Relaxed structures: MgGeO3

A uniaxial stress strained MgGeO3 along [0001]. Positive strain is tensile. The atoms and the rest of the lattice relaxed, so that the only stress is the imposed one.

MgGeO3 (R-3), relaxed in AM05 (VASP):
{"group": "R-3", "cell": {"a": 4.962, "c": 13.787}, "sites": [["Ge", "6c", 0, 0, 0.3464], ["Mg", "6c", 0, 0, 0.1412], ["O", "18f", 0.0181, 0.6414, 0.9224]]}

MgGeO3 (R-3), relaxed in mBEEF (VASP) (doubtful: the differences between the cells may be largely numerical noise or rounding):
{"group": "R-3", "cell": {"a": 4.931, "c": 13.783}, "sites": [["Ge", "6c", 0, 0, 0.3453], ["Mg", "6c", 0, 0, 0.1415], ["O", "18f", 0.0162, 0.3757, 0.9228]]}

MgGeO3 (R-3), relaxed in WC (SIESTA):
{"group": "R-3", "cell": {"a": 5.014, "c": 13.81}, "sites": [["Ge", "6c", 0, 0, 0.3477], ["Mg", "6c", 0, 0, 0.1401], ["O", "18f", 0.02, 0.6417, 0.9214]]}

MgGeO3 (R-3), -1% uniaxial strain along [0001], relaxed in r2SCAN (our DFT code):
{"group": "R-3", "cell": {"a": 4.951, "c": 13.611}, "sites": [["Ge", "6c", 0, 0, 0.3467], ["Mg", "6c", 0, 0, 0.1412], ["O", "18f", 0.0178, 0.3761, 0.9223]]}

MgGeO3 (R-3), -1% uniaxial strain along [0001], relaxed in AM05 (VASP):
{"group": "R-3", "cell": {"a": 4.97, "c": 13.649}, "sites": [["Ge", "6c", 0, 0, 0.3468], ["Mg", "6c", 0, 0, 0.1409], ["O", "18f", 0.0184, 0.6415, 0.9221]]}

MgGeO3 (R-3), -1% uniaxial strain along [0001], relaxed in r2SCAN+D3(BJ) (our DFT code):
{"group": "R-3", "cell": {"a": 4.937, "c": 13.553}, "sites": [["Ge", "6c", 0, 0, 0.3468], ["Mg", "6c", 0, 0, 0.1413], ["O", "18f", 0.0179, 0.3758, 0.9221]]}

MgGeO3 (R-3), -1% uniaxial strain along [0001], relaxed in mBEEF (VASP) (doubtful: the differences between the cells may be largely numerical noise or rounding):
{"group": "R-3", "cell": {"a": 4.934, "c": 13.645}, "sites": [["Ge", "6c", 0, 0, 0.3465], ["Mg", "6c", 0, 0, 0.1416], ["O", "18f", 0.0168, 0.3756, 0.9225]]}

MgGeO3 (R-3), -1% uniaxial strain along [0001], relaxed in WC (SIESTA):
{"group": "R-3", "cell": {"a": 5.022, "c": 13.672}, "sites": [["Ge", "6c", 0, 0, 0.3482], ["Mg", "6c", 0, 0, 0.1397], ["O", "18f", 0.0202, 0.6418, 0.9211]]}

MgGeO3 (R-3), -2% uniaxial strain along [0001], relaxed in r2SCAN (our DFT code):
{"group": "R-3", "cell": {"a": 4.96, "c": 13.473}, "sites": [["Ge", "6c", 0, 0, 0.3472], ["Mg", "6c", 0, 0, 0.1409], ["O", "18f", 0.018, 0.6418, 0.922]]}

MgGeO3 (R-3), -2% uniaxial strain along [0001], relaxed in PBEsol (our DFT code):
{"group": "R-3", "cell": {"a": 4.98, "c": 13.497}, "sites": [["Ge", "6c", 0, 0, 0.3473], ["Mg", "6c", 0, 0, 0.1403], ["O", "18f", 0.0188, 0.6417, 0.9217]]}

MgGeO3 (R-3), -2% uniaxial strain along [0001], relaxed in AM05 (VASP):
{"group": "R-3", "cell": {"a": 4.979, "c": 13.511}, "sites": [["Ge", "6c", 0, 0, 0.3473], ["Mg", "6c", 0, 0, 0.1406], ["O", "18f", 0.0186, 0.377, 0.9218]]}

MgGeO3 (R-3), -2% uniaxial strain along [0001], relaxed in r2SCAN+D3(BJ) (our DFT code):
{"group": "R-3", "cell": {"a": 4.946, "c": 13.416}, "sites": [["Ge", "6c", 0, 0, 0.3473], ["Mg", "6c", 0, 0, 0.141], ["O", "18f", 0.0181, 0.376, 0.9218]]}

MgGeO3 (R-3), -2% uniaxial strain along [0001], relaxed in mBEEF (VASP) (doubtful: the differences between the cells may be largely numerical noise or rounding):
{"group": "R-3", "cell": {"a": 4.942, "c": 13.507}, "sites": [["Ge", "6c", 0, 0, 0.3467], ["Mg", "6c", 0, 0, 0.1413], ["O", "18f", 0.017, 0.3758, 0.9222]]}

MgGeO3 (R-3), -2% uniaxial strain along [0001], relaxed in WC (SIESTA):
{"group": "R-3", "cell": {"a": 5.031, "c": 13.534}, "sites": [["Ge", "6c", 0, 0, 0.3486], ["Mg", "6c", 0, 0, 0.1392], ["O", "18f", 0.0204, 0.6419, 0.9208]]}

MgGeO3 (R-3), -3% uniaxial strain along [0001], relaxed in r2SCAN (our DFT code):
{"group": "R-3", "cell": {"a": 4.969, "c": 13.336}, "sites": [["Ge", "6c", 0, 0, 0.3476], ["Mg", "6c", 0, 0, 0.1404], ["O", "18f", 0.0183, 0.3764, 0.9217]]}

MgGeO3 (R-3), -3% uniaxial strain along [0001], relaxed in PBEsol (our DFT code):
{"group": "R-3", "cell": {"a": 4.989, "c": 13.36}, "sites": [["Ge", "6c", 0, 0, 0.3478], ["Mg", "6c", 0, 0, 0.1399], ["O", "18f", 0.019, 0.6418, 0.9213]]}

MgGeO3 (R-3), -3% uniaxial strain along [0001], relaxed in AM05 (VASP):
{"group": "R-3", "cell": {"a": 4.988, "c": 13.373}, "sites": [["Ge", "6c", 0, 0, 0.3478], ["Mg", "6c", 0, 0, 0.1401], ["O", "18f", 0.0189, 0.6417, 0.9215]]}

MgGeO3 (R-3), -3% uniaxial strain along [0001], relaxed in r2SCAN+D3(BJ) (our DFT code):
{"group": "R-3", "cell": {"a": 4.956, "c": 13.279}, "sites": [["Ge", "6c", 0, 0, 0.3477], ["Mg", "6c", 0, 0, 0.1405], ["O", "18f", 0.0184, 0.6422, 0.9215]]}

MgGeO3 (R-3), -3% uniaxial strain along [0001], relaxed in mBEEF (VASP) (doubtful: the differences between the cells may be largely numerical noise or rounding):
{"group": "R-3", "cell": {"a": 4.951, "c": 13.369}, "sites": [["Ge", "6c", 0, 0, 0.3468], ["Mg", "6c", 0, 0, 0.1408], ["O", "18f", 0.017, 0.6412, 0.9218]]}

MgGeO3 (R-3), -3% uniaxial strain along [0001], relaxed in WC (SIESTA):
{"group": "R-3", "cell": {"a": 5.04, "c": 13.396}, "sites": [["Ge", "6c", 0, 0, 0.3491], ["Mg", "6c", 0, 0, 0.1387], ["O", "18f", 0.0207, 0.3787, 0.9205]]}

MgGeO3 (R-3), -3% uniaxial strain along [0001], other dimensions held, relaxed in r2SCAN (our DFT code):
{"group": "R-3", "cell": {"a": 4.943, "c": 13.336}, "sites": [["Ge", "6c", 0, 0, 0.3476], ["Mg", "6c", 0, 0, 0.1408], ["O", "18f", 0.0183, 0.6423, 0.9216]]}

MgGeO3 (R-3), -3% uniaxial strain along [0001], other dimensions held, relaxed in PBEsol (our DFT code):
{"group": "R-3", "cell": {"a": 4.962, "c": 13.36}, "sites": [["Ge", "6c", 0, 0, 0.3477], ["Mg", "6c", 0, 0, 0.1403], ["O", "18f", 0.019, 0.3768, 0.9213]]}

MgGeO3 (R-3), -3% uniaxial strain along [0001], other dimensions held, relaxed in AM05 (VASP):
{"group": "R-3", "cell": {"a": 4.962, "c": 13.373}, "sites": [["Ge", "6c", 0, 0, 0.3477], ["Mg", "6c", 0, 0, 0.1405], ["O", "18f", 0.0188, 0.6421, 0.9214]]}

MgGeO3 (R-3), -3% uniaxial strain along [0001], other dimensions held, relaxed in r2SCAN+D3(BJ) (our DFT code):
{"group": "R-3", "cell": {"a": 4.929, "c": 13.279}, "sites": [["Ge", "6c", 0, 0, 0.3477], ["Mg", "6c", 0, 0, 0.1409], ["O", "18f", 0.0183, 0.3757, 0.9214]]}

MgGeO3 (R-3), -3% uniaxial strain along [0001], other dimensions held, relaxed in mBEEF (VASP) (doubtful: the differences between the cells may be largely numerical noise or rounding):
{"group": "R-3", "cell": {"a": 4.931, "c": 13.369}, "sites": [["Ge", "6c", 0, 0, 0.3469], ["Mg", "6c", 0, 0, 0.1411], ["O", "18f", 0.017, 0.6415, 0.9218]]}

MgGeO3 (R-3), -3% uniaxial strain along [0001], other dimensions held, relaxed in WC (SIESTA):
{"group": "R-3", "cell": {"a": 5.014, "c": 13.396}, "sites": [["Ge", "6c", 0, 0, 0.349], ["Mg", "6c", 0, 0, 0.1391], ["O", "18f", 0.0207, 0.3783, 0.9204]]}
